Relaxed structures: HgZnSTe

In HgZnSTe, every Zn atom was replaced by Cd or Pb. Each began in the structure of HgZnSTe, and the atoms and the lattice relaxed within its symmetry.

HgZnSTe (R3m), unstable to distortion according to a learned potential, relaxed in r2SCAN (VASP):
{"group": "R3m", "cell": {"a": 4.205, "c": 21.275}, "sites": [["Hg", "3a", 0, 0, 0.7618], ["S", "3a", 0, 0, 0.8805], ["Te", "3a", 0, 0, 0.3658], ["Zn", "3a", 0, 0, 0.2419]]}

HgZnSTe (R3m), unstable to distortion according to a learned potential, relaxed in PBE (GPAW):
{"group": "R3m", "cell": {"a": 4.255, "c": 21.452}, "sites": [["Hg", "3a", 0, 0, 0.2387], ["S", "3a", 0, 0, 0.1195], ["Te", "3a", 0, 0, 0.6339], ["Zn", "3a", 0, 0, 0.7579]]}

HgCdSTe (R3m), relaxed in r2SCAN (VASP):
{"group": "R3m", "cell": {"a": 4.408, "c": 21.647}, "sites": [["Cd", "3a", 0, 0, 0.2412], ["Hg", "3a", 0, 0, 0.7586], ["S", "3a", 0, 0, 0.8772], ["Te", "3a", 0, 0, 0.3729]]}

HgPbSTe (R3m), relaxed in r2SCAN (VASP):
{"group": "R3m", "cell": {"a": 4.853, "c": 19.175}, "sites": [["Hg", "3a", 0, 0, 0.2448], ["Pb", "3a", 0, 0, 0.7791], ["S", "3a", 0, 0, 0.1075], ["Te", "3a", 0, 0, 0.6185]]}

HgPbSTe (R3m), relaxed in PBE (GPAW):
{"group": "R3m", "cell": {"a": 4.878, "c": 20.011}, "sites": [["Hg", "3a", 0, 0, 0.7555], ["Pb", "3a", 0, 0, 0.226], ["S", "3a", 0, 0, 0.8875], ["Te", "3a", 0, 0, 0.3809]]}

HgCdSTe (R3m), held on the lattice of HgZnSTe, relaxed in r2SCAN (VASP):
{"group": "R3m", "cell": {"a": 4.205, "c": 21.276}, "sites": [["Cd", "3a", 0, 0, 0.2414], ["Hg", "3a", 0, 0, 0.7609], ["S", "3a", 0, 0, 0.8771], ["Te", "3a", 0, 0, 0.3705]]}

HgCdSTe (R3m), held on the lattice of HgZnSTe, relaxed in PBE (GPAW):
{"group": "R3m", "cell": {"a": 4.255, "c": 21.452}, "sites": [["Cd", "3a", 0, 0, 0.2416], ["Hg", "3a", 0, 0, 0.7605], ["S", "3a", 0, 0, 0.8774], ["Te", "3a", 0, 0, 0.3706]]}
